Relaxed structures: Li2MnF5

One point defect at a time was put into Li2MnF5: Li vacancy; F vacancy (next to 2 Li and 1 Mn); Li interstitial. The perfect cell has 32 atoms. Its lattice was held, and the atoms relaxed.

Li2MnF5 (C2/c), spin-polarized, relaxed in HSE06:
{"group": "C2/c", "cell": {"a": 10.004, "b": 4.963, "c": 7.438, "beta": 112.3}, "sites": [["F", "4e", 0, 0.2151, 0.75], ["F", "8f", 0.0859, 0.3065, 0.4539], ["F", "8f", 0.1778, 0.1496, 0.1472], ["Li", "8f", 0.1374, 0.4898, 0.2501], ["Mn", "4a", 0, 0, 0]]}

A neutral Li vacancy in Li2MnF5 (C2/c), 32-atom cell, spin-polarized, relaxed in HSE06:
31
Lattice="5.0018 -2.4815 -0.0101 -2.1934 -2.4816 -6.8775 2.8084 4.9631 -6.8876" pbc="T T T"
F 4.744 -0.815 -11.829
F 2.907 0.814 -11.214
F 5.251 1.466 -10.654
Mn 4.207 0.037 -10.323
F 3.221 -1.406 -9.931
F 0.559 1.759 -9.346
F 3.661 0.91 -8.793
Li -0.093 -0.011 -8.704
Li 4.899 2.63 -8.556
Li 2.122 -2.416 -8.531
Li 2.086 2.58 -8.505
F 1.447 -0.734 -7.864
F 6.377 1.752 -7.838
F 3.725 3.469 -7.313
F 3.758 -1.623 -7.206
Mn 2.847 -0.044 -6.848
F 1.901 1.536 -6.718
F 1.81 -3.435 -6.534
F 4.29 0.581 -5.978
F -0.829 -1.768 -5.888
Li 3.51 -2.511 -5.306
F 2.113 -1.078 -5.152
Li 5.893 -0.143 -5.239
Li 0.714 -2.514 -5.148
F 5.039 -1.793 -4.516
F 2.265 1.545 -3.686
Mn 1.376 -0.01 -3.429
F 0.426 -1.565 -3.11
F 2.767 -0.713 -2.403
F 0.613 1.048 -1.72
Mn 4.984 -2.473 -0.014

A neutral Li vacancy in Li2MnF5 (C2/c), 32-atom cell, spin-polarized, relaxed in PBEsol:
31
Lattice="5.0025 -2.4737 -0.0234 -2.1755 -2.4737 -6.8353 2.827 4.9473 -6.8586" pbc="T T T"
F 4.791 -0.809 -11.796
F 2.909 0.791 -11.175
F 5.26 1.499 -10.607
Mn 4.232 0.035 -10.281
F 3.264 -1.439 -9.893
F 0.599 1.762 -9.292
Li -0.083 0.005 -8.672
F 3.668 0.905 -8.742
Li 4.91 2.597 -8.592
Li 2.154 -2.414 -8.459
Li 2.128 2.561 -8.447
F 1.463 -0.727 -7.833
F 6.393 1.748 -7.813
F 3.739 3.449 -7.291
F 3.776 -1.62 -7.182
Mn 7.812 2.478 -6.882
Mn 2.866 -0.038 -6.825
F 1.916 1.534 -6.679
F 1.839 -3.413 -6.502
F 4.303 0.589 -5.954
F -0.808 -1.767 -5.85
Li 3.506 -2.505 -5.298
Li 5.923 -0.126 -5.189
Li 0.735 -2.503 -5.071
F 2.13 -1.058 -5.14
F 5.044 -1.783 -4.498
F 2.278 1.55 -3.681
Mn 1.388 -0.006 -3.418
F 0.445 -1.576 -3.112
F 2.78 -0.707 -2.406
F 0.622 1.031 -1.706

A neutral Li vacancy in Li2MnF5 (C2/c), 32-atom cell, spin-polarized, relaxed in r2SCAN:
31
Lattice="4.9582 -2.4723 -0.0106 -2.1735 -2.4723 -6.8223 2.7847 4.9447 -6.8329" pbc="T T T"
F 4.715 -0.814 -11.759
F 2.836 0.791 -11.139
F 5.183 1.49 -10.574
Mn 4.156 0.03 -10.246
F 3.188 -1.437 -9.857
F 0.567 1.757 -9.271
F 3.598 0.906 -8.709
Li -0.103 0.001 -8.643
Li 4.852 2.597 -8.569
Li 2.11 -2.419 -8.398
Li 2.089 2.553 -8.416
F 1.421 -0.727 -7.798
F 6.314 1.738 -7.794
F 3.708 3.433 -7.264
F 3.741 -1.615 -7.154
Mn 2.824 -0.025 -6.791
Mn 7.73 2.466 -6.844
F 1.864 1.552 -6.654
F 1.8 -3.41 -6.481
F 4.262 0.611 -5.917
F -0.802 -1.764 -5.832
Li 3.47 -2.505 -5.295
Li 5.851 -0.128 -5.154
Li 0.719 -2.504 -5.054
F 2.1 -1.066 -5.115
F 4.977 -1.776 -4.475
F 2.26 1.56 -3.676
Mn 1.372 -0.003 -3.406
F 0.429 -1.58 -3.094
F 2.77 -0.711 -2.394
F 0.625 1.039 -1.7

A neutral Li vacancy in Li2MnF5 (C2/c), 32-atom cell, spin-polarized, relaxed in r2SCAN+rVV10:
31
Lattice="4.9164 -2.4618 -0.004 -2.1642 -2.4618 -6.7881 2.7522 4.9236 -6.7921" pbc="T T T"
F 4.667 -0.818 -11.695
F 2.777 0.777 -11.081
F 5.123 1.49 -10.514
Mn 4.1 0.025 -10.188
F 3.138 -1.445 -9.802
F 0.555 1.748 -9.223
F 3.541 0.903 -8.656
Li -0.112 0.003 -8.601
Li 4.802 2.578 -8.54
Li 2.065 2.538 -8.364
Li 2.08 -2.412 -8.328
F 1.39 -0.726 -7.748
F 6.243 1.723 -7.744
F 3.678 3.406 -7.221
F 3.713 -1.603 -7.112
Mn 7.657 2.448 -6.794
Mn 2.792 -0.015 -6.747
F 1.823 1.556 -6.611
F 1.771 -3.392 -6.442
F 4.222 0.632 -5.872
F -0.792 -1.755 -5.802
Li 3.437 -2.494 -5.272
F 2.078 -1.062 -5.084
Li 5.792 -0.118 -5.105
Li 0.707 -2.496 -5.008
F 4.921 -1.756 -4.44
F 2.254 1.56 -3.659
Mn 1.361 0 -3.388
F 0.414 -1.578 -3.081
F 2.759 -0.714 -2.384
F 0.624 1.034 -1.688

A neutral F vacancy (next to 2 Li and 1 Mn) in Li2MnF5 (C2/c), 32-atom cell, spin-polarized, relaxed in HSE06:
31
Lattice="5.0018 -2.4815 -0.0101 -2.1934 -2.4816 -6.8775 2.8084 4.9631 -6.8876" pbc="T T T"
F 4.876 -1.063 -12.06
F 2.839 0.792 -11.32
F 5.241 1.437 -10.749
Mn 4.182 -0.032 -10.335
F 3.153 -1.51 -9.986
F 0.539 1.641 -9.377
Li 2.055 2.5 -8.804
Li -0.119 -0.004 -8.694
F 3.453 1.075 -8.643
Li 4.82 2.532 -8.483
Li 2.112 -2.439 -8.449
F 6.281 1.539 -8.126
F 1.413 -0.72 -7.829
F 3.824 -1.469 -7.193
Mn 7.648 2.382 -6.977
F 3.995 3.393 -7.045
Mn 2.82 0.055 -6.894
F 1.841 1.557 -6.533
F 2.031 -3.236 -6.43
F 4.19 0.756 -5.867
Li 3.552 2.524 -5.364
Li 3.421 -2.321 -5.311
Li 5.749 -0.068 -5.161
F 2.122 -0.983 -5.126
Li 1.045 -2.635 -4.931
F 5.019 -1.794 -4.492
F 2.325 1.551 -3.709
Mn 1.386 0.01 -3.41
F 0.452 -1.58 -3.195
F 2.741 -0.716 -2.374
F 0.684 1.056 -1.682

A neutral F vacancy (next to 2 Li and 1 Mn) in Li2MnF5 (C2/c), 32-atom cell, spin-polarized, relaxed in PBEsol:
31
Lattice="5.0025 -2.4737 -0.0234 -2.1755 -2.4737 -6.8353 2.827 4.9473 -6.8586" pbc="T T T"
F 4.949 -1.037 -12.027
F 2.873 0.769 -11.289
F 5.266 1.468 -10.691
Mn 4.228 -0.024 -10.296
F 3.219 -1.528 -9.963
F 0.589 1.661 -9.32
Li -0.107 0.009 -8.669
F 3.49 1.052 -8.607
Li 2.099 2.483 -8.612
Li 4.842 2.524 -8.525
Li 2.145 -2.434 -8.384
F 6.312 1.577 -8.06
F 1.429 -0.719 -7.816
F 3.831 -1.502 -7.166
F 3.953 3.372 -7.079
Mn 2.839 0.044 -6.87
Mn 7.699 2.4 -6.948
F 1.864 1.571 -6.53
F 2.003 -3.246 -6.421
F 4.213 0.74 -5.841
Li 3.549 2.495 -5.361
Li 3.423 -2.324 -5.302
F 2.111 -0.986 -5.12
Li 5.775 -0.06 -5.097
Li 1.02 -2.61 -4.898
F 5.019 -1.791 -4.472
F 2.326 1.555 -3.718
Mn 1.392 0.005 -3.395
F 0.463 -1.585 -3.155
F 2.764 -0.709 -2.385
F 0.697 1.046 -1.651

A neutral F vacancy (next to 2 Li and 1 Mn) in Li2MnF5 (C2/c), 32-atom cell, spin-polarized, relaxed in r2SCAN:
31
Lattice="4.9582 -2.4723 -0.0106 -2.1735 -2.4723 -6.8223 2.7847 4.9447 -6.8329" pbc="T T T"
F 4.863 -1.051 -11.967
F 2.81 0.771 -11.248
F 5.206 1.472 -10.671
Mn 4.168 -0.025 -10.256
F 3.157 -1.534 -9.912
F 0.579 1.654 -9.297
Li -0.124 0.015 -8.651
F 3.438 1.044 -8.58
Li 2.065 2.479 -8.567
Li 4.776 2.529 -8.507
Li 2.107 -2.433 -8.347
F 6.213 1.56 -8.034
F 1.391 -0.718 -7.787
F 3.797 -1.496 -7.139
F 3.903 3.344 -7.058
Mn 7.595 2.399 -6.911
Mn 2.8 0.045 -6.842
F 1.819 1.569 -6.506
F 1.948 -3.212 -6.41
F 4.168 0.744 -5.811
Li 3.372 -2.331 -5.275
Li 3.502 2.495 -5.335
F 2.083 -0.977 -5.099
Li 5.707 -0.061 -5.053
Li 0.985 -2.604 -4.885
F 4.954 -1.784 -4.443
F 2.315 1.561 -3.711
Mn 1.377 0.009 -3.378
F 0.452 -1.59 -3.137
F 2.755 -0.715 -2.375
F 0.699 1.055 -1.656

A neutral F vacancy (next to 2 Li and 1 Mn) in Li2MnF5 (C2/c), 32-atom cell, spin-polarized, relaxed in r2SCAN+rVV10:
31
Lattice="4.9164 -2.4618 -0.004 -2.1642 -2.4618 -6.7881 2.7522 4.9236 -6.7921" pbc="T T T"
F 4.811 -1.047 -11.893
F 2.762 0.767 -11.182
F 5.158 1.478 -10.611
Mn 4.124 -0.024 -10.194
F 3.115 -1.538 -9.85
F 0.579 1.649 -9.248
Li -0.132 0.021 -8.611
F 3.403 1.038 -8.529
Li 2.044 2.468 -8.482
Li 4.73 2.52 -8.48
Li 2.079 -2.423 -8.295
F 6.145 1.555 -7.972
F 1.362 -0.72 -7.744
F 3.767 -1.499 -7.096
F 3.86 3.321 -7.028
Mn 7.528 2.395 -6.857
Mn 2.769 0.042 -6.801
F 1.785 1.567 -6.471
F 1.896 -3.192 -6.382
F 4.135 0.742 -5.773
Li 3.461 2.477 -5.299
Li 3.333 -2.331 -5.246
F 2.051 -0.972 -5.074
Li 5.651 -0.06 -5.001
Li 0.946 -2.584 -4.857
F 4.895 -1.769 -4.405
F 2.305 1.56 -3.697
Mn 1.362 0.01 -3.358
F 0.434 -1.588 -3.116
F 2.745 -0.721 -2.37
F 0.699 1.051 -1.643

A neutral Li interstitial in Li2MnF5 (C2/c), 32-atom cell, spin-polarized, relaxed in HSE06:
33
Lattice="5.0018 -2.4815 -0.0101 -2.1934 -2.4816 -6.8775 2.8084 4.9631 -6.8876" pbc="T T T"
F 4.908 -1.115 -12.121
F 2.669 0.747 -11.343
F 5.245 1.773 -10.659
Mn 4.444 -0.043 -10.39
F 3.052 -1.562 -9.991
Li 1.809 -0.031 -9.863
F 0.801 1.447 -9.204
Li 4.921 2.475 -8.879
F 3.51 0.963 -8.653
Li 2.126 -2.514 -8.606
Li 2.175 2.515 -8.477
Li -0.196 0.054 -8.326
F 1.475 -0.768 -7.941
F 6.413 1.761 -7.944
F 3.744 3.441 -7.284
F 3.794 -1.557 -7.081
Mn 2.83 -0.008 -6.865
F 1.775 -3.442 -6.565
F 1.879 1.525 -6.596
F -0.87 -1.751 -5.869
F 4.21 0.76 -5.904
Li 3.558 2.529 -5.588
F 2.059 -0.971 -5.184
Li 3.473 -2.494 -5.14
Li 0.682 -2.571 -5.006
Li 5.663 0.062 -4.924
F 5.046 -1.689 -4.438
F 2.425 1.553 -3.73
Mn 1.4 0.026 -3.44
F 0.395 -1.494 -3.134
F 2.748 -0.718 -2.433
F 0.711 1.084 -1.693
Mn 4.959 -2.465 -0.03

A neutral Li interstitial in Li2MnF5 (C2/c), 32-atom cell, spin-polarized, relaxed in PBEsol:
33
Lattice="5.0025 -2.4737 -0.0234 -2.1755 -2.4737 -6.8353 2.827 4.9473 -6.8586" pbc="T T T"
F 4.961 -1.087 -12.034
F 2.742 0.718 -11.267
F 5.281 1.681 -10.614
Mn 4.423 -0.042 -10.341
F 3.183 -1.527 -9.848
Li 1.844 -0.018 -9.749
F 0.811 1.521 -9.205
Li 4.914 2.478 -8.821
F 3.506 0.975 -8.635
Li 2.124 -2.496 -8.431
Li -0.267 0.087 -8.41
Li 2.201 2.533 -8.42
F 1.425 -0.734 -7.938
F 6.423 1.755 -7.899
F 3.776 3.422 -7.253
F 3.777 -1.603 -7.063
Mn 2.82 -0.007 -6.827
F 1.793 -3.42 -6.532
F 1.88 1.593 -6.546
F 4.249 0.756 -5.873
F -0.84 -1.752 -5.831
Li 3.57 2.494 -5.554
Li 3.488 -2.484 -5.171
F 2.066 -1.003 -5.153
Li 5.769 -0.032 -5.116
Li 0.707 -2.533 -4.964
F 5.069 -1.693 -4.447
F 2.455 1.567 -3.717
Mn 1.422 0.027 -3.421
F 0.426 -1.518 -3.115
F 2.782 -0.726 -2.43
F 0.69 1.053 -1.701
Mn 4.968 -2.457 -0.04

A neutral Li interstitial in Li2MnF5 (C2/c), 32-atom cell, spin-polarized, relaxed in r2SCAN:
33
Lattice="4.9582 -2.4723 -0.0106 -2.1735 -2.4723 -6.8223 2.7847 4.9447 -6.8329" pbc="T T T"
F 4.876 -1.116 -12.021
F 2.661 0.723 -11.256
Mn 4.439 -0.02 -10.319
F 3.09 -1.576 -9.848
Li 1.839 -0.036 -9.746
F 0.827 1.466 -9.144
Li 4.854 2.48 -8.794
F 3.481 0.955 -8.594
Li 2.087 -2.501 -8.435
Li -0.271 0.087 -8.42
Li 2.171 2.518 -8.393
F 1.413 -0.748 -7.886
F 6.335 1.744 -7.869
F 3.727 3.401 -7.238
F 3.739 -1.572 -7.051
Mn 7.704 2.48 -6.862
Mn 2.79 -0.006 -6.816
F 1.759 -3.407 -6.516
F 1.855 1.543 -6.523
F -0.847 -1.75 -5.815
F 4.186 0.74 -5.85
Li 3.511 2.495 -5.526
Li 3.44 -2.477 -5.159
F 2.028 -0.969 -5.148
Li 0.691 -2.556 -4.936
Li 5.643 0.045 -4.88
F 4.989 -1.684 -4.413
F 2.422 -3.145 -3.754
F 2.416 1.571 -3.697
Mn 1.385 0.022 -3.413
F 0.376 -1.513 -3.104
F 2.739 -0.715 -2.411
F 0.686 1.054 -1.689

A neutral Li interstitial in Li2MnF5 (C2/c), 32-atom cell, spin-polarized, relaxed in r2SCAN+rVV10:
33
Lattice="4.9164 -2.4618 -0.004 -2.1642 -2.4618 -6.7881 2.7522 4.9236 -6.7921" pbc="T T T"
F 4.823 -1.115 -11.95
F 2.629 0.72 -11.194
Mn 4.406 -0.011 -10.26
F 3.062 -1.574 -9.778
Li 1.82 -0.043 -9.686
F 0.82 1.46 -9.091
Li 4.797 2.474 -8.734
F 3.447 0.95 -8.543
Li 2.05 -2.489 -8.361
Li -0.297 0.091 -8.41
Li 2.144 2.51 -8.338
F 1.372 -0.748 -7.839
F 6.259 1.729 -7.81
F 3.698 3.378 -7.198
F 3.701 -1.572 -7.012
Mn 2.753 -0.005 -6.778
Mn 7.63 2.467 -6.813
F 1.726 -3.385 -6.475
F 1.818 1.543 -6.48
F -0.838 -1.739 -5.785
F 4.151 0.737 -5.814
Li 3.476 2.477 -5.487
Li 3.406 -2.463 -5.147
F 1.995 -0.967 -5.121
Li 0.68 -2.542 -4.902
Li 5.595 0.041 -4.847
F 4.929 -1.671 -4.383
F 2.41 -3.116 -3.73
F 2.398 1.57 -3.68
Mn 1.363 0.02 -3.395
F 0.352 -1.515 -3.085
F 2.719 -0.714 -2.396
F 0.671 1.045 -1.682
